Relaxed structures: Cs3BrI2

Biaxial strain was applied to Cs3BrI2 in the (001) plane. Positive strain is tensile. The atoms and the rest of the lattice relaxed, so that the only stress is the imposed one.

Cs3BrI2 (I4/mmm), -0.75% biaxial strain in the (001) plane, relaxed in PBEsol (VASP):
{"group": "I4/mmm", "cell": {"a": 5.279, "c": 22.5}, "sites": [["Br", "2b", 0, 0, 0.5], ["Cs", "2a", 0, 0, 0], ["Cs", "4e", 0, 0, 0.3387], ["I", "4e", 0, 0, 0.168]]}

Cs3BrI2 (I4/mmm), -1.5% biaxial strain in the (001) plane, relaxed in PBEsol (VASP):
{"group": "I4/mmm", "cell": {"a": 5.239, "c": 22.536}, "sites": [["Br", "2b", 0, 0, 0.5], ["Cs", "2a", 0, 0, 0], ["Cs", "4e", 0, 0, 0.3388], ["I", "4e", 0, 0, 0.1681]]}

Cs3BrI2 (I4/mmm), -2.25% biaxial strain in the (001) plane, relaxed in PBEsol (VASP):
{"group": "I4/mmm", "cell": {"a": 5.199, "c": 22.572}, "sites": [["Br", "2b", 0, 0, 0.5], ["Cs", "2a", 0, 0, 0], ["Cs", "4e", 0, 0, 0.3389], ["I", "4e", 0, 0, 0.1683]]}

Cs3BrI2 (I4/mmm), -2.25% biaxial strain in the (001) plane, other dimensions held, relaxed in PBEsol (VASP):
{"group": "I4/mmm", "cell": {"a": 5.199, "c": 22.464}, "sites": [["Br", "2b", 0, 0, 0.5], ["Cs", "2a", 0, 0, 0], ["Cs", "4e", 0, 0, 0.3389], ["I", "4e", 0, 0, 0.1684]]}
